Crystal record: Pb2CoF6 (Cmce)

The starting structure is that of Pb2PdF6 (Cmce), with Pd replaced by Co.

Method
VASP relaxed the atoms and the lattice in PBE+U, with PBE PAW potentials (F, Co, Pb_d), a 520 eV cutoff, Gaussian smearing of 0.05 eV, U = 3.32 eV on Co d and 4×4×4 k-points along the computed cell's own vectors. r2SCAN was run once at that geometry, with no U, from the same starting spins. The spins are collinear and spin–orbit coupling is left out, so no moment has an orbital part. An atom's moment is the part within a sphere round it, so the atoms' moments needn't add up to the cell's. In a test, such moments on V to Ni lay typically 0.2 to 0.4 μB from measured ordered moments. In a test, a search of spin orders like the one below ended with antiparallel spins for three in four known antiferromagnets, and with parallel ones for seven in eight ferromagnets.

Computing times, on virtual CPUs of a shared Intel Xeon server
Method | k-points | Work | Runs | Total CPU time
PBE+U (VASP) | 4×4×4 | 1 cell of 18 atoms, relaxed | 3 | 3.2 h
r2SCAN (VASP) | 4×4×4 | 1 cell of 18 atoms, fixed geometry | 1 | 5.6 h
A total includes any relaxation, mostly from another method's geometry, and further runs for band edges, spin states, other properties or references, whose cells and meshes can differ.

A machine-learned potential finds that the relaxed structure, once disturbed, distorts and gains about 23 meV per atom or more. The PBE+U formation energy is against the pure elements, each relaxed by the same method but with no U on Co. It includes the fitted corrections of Wang et al. (2021) that the Materials Project uses: −0.462 eV for each F and −1.638 eV for each Co. In a test on known compounds, such values lay typically 0.05 eV per atom from measured enthalpies, and over 0.18 in one case of ten. It doesn't show whether the crystal is stable against other compounds.

Structure
The crystal is orthorhombic, Cmce (No. 64), with a = 17.140 Å, b = 5.881 Å, c = 5.872 Å. These and the sites are of the conventional cell, and the computed one has 18 atoms.

Element | Site | Position | Spin moment in PBE+U (μB) | Spin moment in r2SCAN (μB)
F | 8e | 1/4, 0.2416, 1/4 | 0.00 | 0.00
F | 16g | 0.0793, 0.3284, 0.3274 | 0.04 | 0.04
Co | 4a | 0, 0, 0 | 2.78 | 2.75
Pb | 8d | 0.3386, 0, 0 | 0.00 | 0.00

Results
Property | Method and value
Net spin moment of the 18-atom cell | PBE+U gives 6.00 μB, r2SCAN gives 6.00 μB
Formation energy | PBE+U gives −2.543 eV/atom
Volume | PBE+U gives 16.44 Å³ per atom

In PBE+U the state given has parallel spins, and a gap at the computed k-points. Its spins started with sizes of 4 μB on Co. The crystal was first relaxed from a start with parallel spins, and one other pattern of signs was then tried at that geometry. The first state is the one given. The other had antiparallel spins that cancel, and lay 29 meV per atom of Co above it. An order that wasn't tried may lie lower. The relaxation kept the symmetry of the atoms and their starting spins. Any distortions of under 0.02 Å were then averaged out.